Relaxed structures: CdS

The amount of Lu in CdS was varied, by putting it in place of one Cd atom in cells of 54, 32 and 16 atoms. In each cell the atoms and the lattice relaxed.

CdS (Fm-3m), relaxed in vdW-DF-cx (VASP):
{"group": "Fm-3m", "cell": {"a": 5.428}, "sites": [["Cd", "4a", 0, 0, 0], ["S", "4b", 0, 0, 0.5]]}

CdS (Fm-3m), relaxed in rSCAN (GPAW):
{"group": "Fm-3m", "cell": {"a": 5.445}, "sites": [["Cd", "4a", 0, 0, 0], ["S", "4b", 0, 0, 0.5]]}

Lu substituting for Cd in CdS (Fm-3m), 3.7% Lu, relaxed in r2SCAN (our DFT code):
{"group": "Fm-3m", "cell": {"a": 16.387}, "sites": [["Cd", "24e", 0, 0, 0.3345], ["Cd", "32f", 0.1669, 0.1669, 0.3331], ["Cd", "48h", 0, 0.1681, 0.1681], ["Lu", "4a", 0, 0, 0], ["S", "4b", 0, 0, 0.5], ["S", "24e", 0, 0, 0.1646], ["S", "32f", 0.1662, 0.1662, 0.1662], ["S", "48i", 0, 0.1661, 0.3339]]}

Lu substituting for Cd in CdS (Fm-3m), 3.7% Lu, relaxed in PBEsol (our DFT code):
{"group": "Fm-3m", "cell": {"a": 16.217}, "sites": [["Cd", "24e", 0, 0, 0.3345], ["Cd", "32f", 0.1668, 0.1668, 0.3332], ["Cd", "48h", 0, 0.168, 0.168], ["Lu", "4a", 0, 0, 0], ["S", "4b", 0, 0, 0.5], ["S", "24e", 0, 0, 0.1652], ["S", "32f", 0.1662, 0.1662, 0.1662], ["S", "48i", 0, 0.1662, 0.3338]]}

Lu substituting for Cd in CdS (Fm-3m), 6.25% Lu, relaxed in r2SCAN (our DFT code):
{"group": "Im-3m", "cell": {"a": 10.94}, "sites": [["Cd", "6b", 0, 0, 0.5], ["Cd", "24h", 0, 0.2516, 0.2516], ["Lu", "2a", 0, 0, 0], ["S", "8c", 0.25, 0.25, 0.25], ["S", "12d", 0, 0.25, 0.5], ["S", "12e", 0, 0, 0.2468]]}

Lu substituting for Cd in CdS (Fm-3m), 6.25% Lu, relaxed in PBEsol (our DFT code):
{"group": "Im-3m", "cell": {"a": 10.826}, "sites": [["Cd", "6b", 0, 0, 0.5], ["Cd", "24h", 0, 0.2515, 0.2515], ["Lu", "2a", 0, 0, 0], ["S", "8c", 0.25, 0.25, 0.25], ["S", "12d", 0, 0.25, 0.5], ["S", "12e", 0, 0, 0.2477]]}

Lu substituting for Cd in CdS (Fm-3m), 12.5% Lu, relaxed in r2SCAN (our DFT code):
{"group": "Fm-3m", "cell": {"a": 10.964}, "sites": [["Cd", "4b", 0, 0, 0.5], ["Cd", "24d", 0, 0.25, 0.25], ["Lu", "4a", 0, 0, 0], ["S", "8c", 0.25, 0.25, 0.25], ["S", "24e", 0, 0, 0.2481]]}

Lu substituting for Cd in CdS (Fm-3m), 12.5% Lu, relaxed in PBEsol (our DFT code):
{"group": "Fm-3m", "cell": {"a": 10.85}, "sites": [["Cd", "4b", 0, 0, 0.5], ["Cd", "24d", 0, 0.25, 0.25], ["Lu", "4a", 0, 0, 0], ["S", "8c", 0.25, 0.25, 0.25], ["S", "24e", 0, 0, 0.2489]]}

Lu substituting for Cd in CdS (Fm-3m), 12.5% Lu, relaxed in vdW-DF-cx (VASP):
{"group": "Fm-3m", "cell": {"a": 10.907}, "sites": [["Cd", "4b", 0, 0, 0.5], ["Cd", "24d", 0, 0.25, 0.25], ["Lu", "4a", 0, 0, 0], ["S", "8c", 0.25, 0.25, 0.25], ["S", "24e", 0, 0, 0.2484]]}

Lu substituting for Cd in CdS (Fm-3m), 12.5% Lu, relaxed in rSCAN (GPAW):
{"group": "Fm-3m", "cell": {"a": 10.948}, "sites": [["Cd", "4b", 0, 0, 0.5], ["Cd", "24d", 0, 0.25, 0.25], ["Lu", "4a", 0, 0, 0], ["S", "8c", 0.25, 0.25, 0.25], ["S", "24e", 0, 0, 0.2483]]}
